Monoclinic Ca4PBiBrCl from first principles

Ca4PBiBrCl was built from Ca4PAsBr2 (P2/m) by replacing As by Bi, then replacing 50% of the Br by Cl in an ordered pattern.

Method
We optimised the atoms and lattice with plane-wave HSE06 in our DFT code, keeping the symmetry. For comparison we relaxed it with r2SCAN (our DFT code) and the machine-learned potential SevenNet-0+D3(BJ).

Computing times, on virtual CPUs of a shared AMD EPYC server
Method | k-points | One run
HSE06 (our DFT code) | 4×6×4 | 81 s on 2 CPUs
r2SCAN (our DFT code) | 4×6×4 | 66 s on 1 CPU
MS-B86bl (VASP) | 4×6×4 | not given
r2SCAN+D3(BJ)-ATM (our DFT code) | 4×6×4 | 55 s on 1 CPU
DSH (our DFT code) | 2×3×2 | 60 s on 1 CPU
SevenNet-0+D3(BJ) | n/a | under 1 s on 1 CPU
One run is the wall time to compute the 8-atom cell from scratch, at fixed geometry with those k-points, plus any analysis of its bands, orbitals and charges, which differs between methods. One run of DSH (our DFT code) leaves out the run for its permittivity.

A machine-learned potential finds that this structure, once disturbed, distorts and gains at least 14 meV per atom. Spin-orbit coupling is left out of the properties listed below, though the crystal holds Bi. The formation energy's elemental references include the Br2 molecule and orthorhombic P.

Structure
The crystal is monoclinic, P2/m (No. 10), with a = 7.562 Å, b = 4.380 Å, c = 7.757 Å, β = 111.7°. Its sites are P 1f (0, 1/2, 1/2); Ca 2m (0.215, 0, 0.732), 2n (0.213, 1/2, 0.265); Bi 1a (0, 0, 0); Cl 1e (1/2, 1/2, 0); Br 1g (1/2, 0, 1/2).

Properties
Property | Method and value
Band gap (eV) | HSE06 gives 1.30, r2SCAN gives 1.04
Formation energy (eV/atom) | HSE06 gives −1.561, r2SCAN gives −1.684, SevenNet-0+D3(BJ) gives −1.541
Volume per atom (Å³) | HSE06 gives 29.84, r2SCAN gives 29.43, SevenNet-0+D3(BJ) gives 28.16
Bulk modulus (GPa) | SevenNet-0+D3(BJ) gives 33
Harmonic-mean electron mass (m_e) | r2SCAN gives 0.399

In HSE06 the gap is direct. LDA in the program GPAW disagrees on the band gap, giving 0.43 eV. Local-orbital LDA in the program SIESTA disagrees on the band gap, giving 0.54 eV.

Stability
At 0 K, HSE06 finds it unstable, with imaginary vibration at the zone centre (down to 56i cm⁻¹).